Relaxed structures: Nb3SeS8

In Nb3SeS8, every S atom was replaced by O or Te. Each began in the structure of Nb3SeS8, and the atoms and the lattice relaxed within its symmetry.

Nb3SeS8 (C2/m), relaxed in HSE06+D3(BJ):
{"group": "C2/m", "cell": {"a": 11.071, "b": 6.873, "c": 5.86, "beta": 91.23}, "sites": [["Nb", "2d", 0, 0.5, 0.5], ["Nb", "4g", 0, 0.2866, 0], ["S", "4i", 0.1226, 0, 0.8435], ["S", "4i", 0.1442, 0.5, 0.8245], ["S", "8j", 0.1285, 0.2469, 0.3407], ["Se", "2c", 0, 0, 0.5]]}

Nb3SeO8 (C2/m), unstable to distortion according to a learned potential, relaxed in rVV10:
{"group": "C2/m", "cell": {"a": 8.546, "b": 6.786, "c": 5.526, "beta": 90.29}, "sites": [["Nb", "2d", 0, 0.5, 0.5], ["Nb", "4g", 0, 0.2548, 0], ["O", "4i", 0.0904, 0, 0.838], ["O", "4i", 0.1209, 0.5, 0.833], ["O", "8j", 0.1149, 0.2964, 0.3071], ["Se", "2c", 0, 0, 0.5]]}

Nb3SeO8 (C2/m), unstable to distortion according to a learned potential, relaxed in HSE06+D3(BJ):
{"group": "C2/m", "cell": {"a": 8.428, "b": 6.617, "c": 5.417, "beta": 91.04}, "sites": [["Nb", "2d", 0, 0.5, 0.5], ["Nb", "4g", 0, 0.2543, 0], ["O", "4i", 0.0894, 0, 0.8391], ["O", "4i", 0.1207, 0.5, 0.8342], ["O", "8j", 0.1127, 0.2943, 0.3102], ["Se", "2c", 0, 0, 0.5]]}

Nb3SeTe8 (C2/m), relaxed in rVV10:
{"group": "C2/m", "cell": {"a": 13.074, "b": 8.031, "c": 6.638, "beta": 90.77}, "sites": [["Nb", "2d", 0, 0.5, 0.5], ["Nb", "4g", 0, 0.304, 0], ["Se", "2c", 0, 0, 0.5], ["Te", "4i", 0.1171, 0, 0.8643], ["Te", "4i", 0.1508, 0.5, 0.8289], ["Te", "8j", 0.1305, 0.2565, 0.3371]]}

Nb3SeTe8 (C2/m), relaxed in HSE06+D3(BJ):
{"group": "C2/m", "cell": {"a": 12.449, "b": 7.647, "c": 6.349, "beta": 91.42}, "sites": [["Nb", "2d", 0, 0.5, 0.5], ["Nb", "4g", 0, 0.3047, 0], ["Se", "2c", 0, 0, 0.5], ["Te", "4i", 0.1214, 0, 0.8624], ["Te", "4i", 0.157, 0.5, 0.8332], ["Te", "8j", 0.1352, 0.2518, 0.3422]]}
